Sr2CaMn3O9 (Fmm2)

The starting structure is that of Sr2CaTi3O9 (Fmm2), with Ti replaced by Mn.

Method
VASP relaxed the atoms and the lattice in PBE+U, with PBE PAW potentials (O, Ca_pv, Mn_pv, Sr_sv), a 520 eV cutoff, Gaussian smearing of 0.05 eV, U = 3.9 eV on Mn d and 4×4×4 k-points along the computed cell's own vectors. r2SCAN was run once at that geometry, with no U, from the same starting spins. The spins are collinear and spin–orbit coupling is left out, so no moment has an orbital part. An atom's moment is the part within a sphere round it, so the atoms' moments needn't add up to the cell's. In a test, such moments on V to Ni lay typically 0.2 to 0.4 μB from measured ordered moments. In a test, a search of spin orders like the one below ended with antiparallel spins for three in four known antiferromagnets, and with parallel ones for seven in eight ferromagnets.

Computing times, on virtual CPUs of a shared server
Method | k-points | Work | Runs | Total CPU time
PBE+U (VASP) | 4×4×4 | 1 cell of 30 atoms, relaxed | 5 | 6.7 h
r2SCAN (VASP) | 4×4×4 | 1 cell of 30 atoms, fixed geometry | 1 | 1.8 h
A total includes any relaxation, mostly from another method's geometry, and further runs for band edges, spin states, other properties or references, whose cells and meshes can differ.

In a metal, r2SCAN tends to overstate moments. The PBE+U formation energy is against the pure elements, each relaxed by the same method but with no U on Mn. It includes the fitted corrections of Wang et al. (2021) that the Materials Project uses: −0.687 eV for each O and −1.668 eV for each Mn. In a test on known compounds, such values lay typically 0.05 eV per atom from measured enthalpies, and over 0.18 in one case of ten. It doesn't show whether the crystal is stable against other compounds.

Results
Net spin moment of the 30-atom cell: PBE+U gives 18.66 μB, r2SCAN gives 18.10 μB
Formation energy: PBE+U gives −2.460 eV/atom
Volume: PBE+U gives 11.41 Å³ per atom

In PBE+U the state given has parallel spins, and no gap or one of under 0.1 eV. Its spins started with sizes of 5 μB on Mn. The crystal was first relaxed from a start with parallel spins, and two other patterns of signs were then tried at that geometry. The first state is the one given. The nearest other had antiparallel spins that don't cancel, with a net moment of 6.19 μB for this cell, and lay 8 meV per atom of Mn above it. So small a difference leaves the true order open. The relaxation kept the symmetry of the atoms and their starting spins. Any distortions of under 0.02 Å were then averaged out. r2SCAN reached another spin state than PBE+U did.

Structure
The crystal is orthorhombic, Fmm2 (No. 42), with a = 7.645 Å, b = 22.935 Å, c = 7.809 Å. These and the sites are of the conventional cell, and the computed one has 30 atoms.

Element | Site | Position | Spin moment in PBE+U (μB) | Spin moment in r2SCAN (μB)
O | 8d | 0.2158, 0, 0.0024 | −0.06 | 0.03
O | 16e | 0.2955, 0.1674, 0.0096 | −0.07 | 0.01
O | 8c | 0, 0.4024, 0.4934 | −0.06 | 0.02
O | 8c | 0, 0.0716, 0.4997 | −0.07 | 0.02
O | 8c | 0, 0.2655, 0.4858 | −0.07 | 0.01
O | 16e | 0.2521, 0.0857, 0.2513 | −0.03 | 0.04
O | 8b | 1/4, 1/4, 0.2480 | −0.03 | 0.05
Ca | 8c | 0, 0.3350, 0.2483 | 0.02 | 0.02
Mn | 16e | 0.2505, 0.0844, 0.0004 | 3.22 | 2.85
Mn | 8b | 1/4, 1/4, 0.4988 | 3.19 | 2.84
Sr | 4a | 0, 0, 0.2518 | 0.01 | 0.00
Sr | 8c | 0, 0.1680, 0.2496 | 0.01 | 0.00
Sr | 4a | 0, 0, 0.7510 | 0.01 | 0.00